Computed properties of NaLiO2 (P3m1)

This crystal was modelled from NaLiS2 (P3m1; itself made from NaS by substitution) by replacing S by O.

PBEsol: plane-wave DFT (VASP), gave the structure
HSEsol: hybrid DFT (our DFT code), at the PBEsol geometry
SevenNet-l3i5: machine-learned potential, relaxed for itself
r2SCAN: meta-GGA DFT (our DFT code), relaxed for itself

Computing times, on virtual CPUs of a shared Intel Xeon (Granite Rapids) server
Method | k-points | One run
PBEsol (VASP) | 8×8×3 | not given
r2SCAN (our DFT code) | 8×8×3 | 14 s on 1 CPU
HSEsol (our DFT code) | 5×5×2 | 41 s on 1 CPU
SevenNet-l3i5 | n/a | under 1 s on 1 CPU
One run is the wall time to compute the 8-atom cell from scratch, at fixed geometry with those k-points, plus any analysis of its bands, orbitals and charges, which differs between methods.

A machine-learned potential finds that this structure, once disturbed, distorts and gains at least 14 meV per atom.

Property | Method and value
Band gap (eV) | PBEsol gives 1.86, HSEsol gives 3.95, r2SCAN gives 2.55
Formation energy (eV/atom) | PBEsol gives −1.220, SevenNet-l3i5 gives −1.162, r2SCAN gives −1.276
Volume per atom (Å³) | PBEsol gives 10.40, SevenNet-l3i5 gives 10.98, r2SCAN gives 10.31
Harmonic-mean electron mass (m_e) | PBEsol gives 0.745, r2SCAN gives 0.773
Harmonic-mean hole mass (m_e) | r2SCAN gives 2.49

In PBEsol the gap is direct; the valence edge is mainly O p; the conduction edge is mainly O p and O s.

At 0 K, SevenNet-l3i5 finds it unstable against strain.

The crystal is trigonal (P3m1). Its primitive cell in POSCAR format:
NaLiO2
1.0
3.4595 0 0
-1.7297 2.996 0
0 0 8.0258
Li Na O
2 2 4
Direct
0 0 0.5025
0.6667 0.3333 0.7301
0 0 0.9974
0.3333 0.6667 0.2688
0.3333 0.6667 0.6378
0.6667 0.3333 0.1701
0.6667 0.3333 0.3654
0.3333 0.6667 0.8279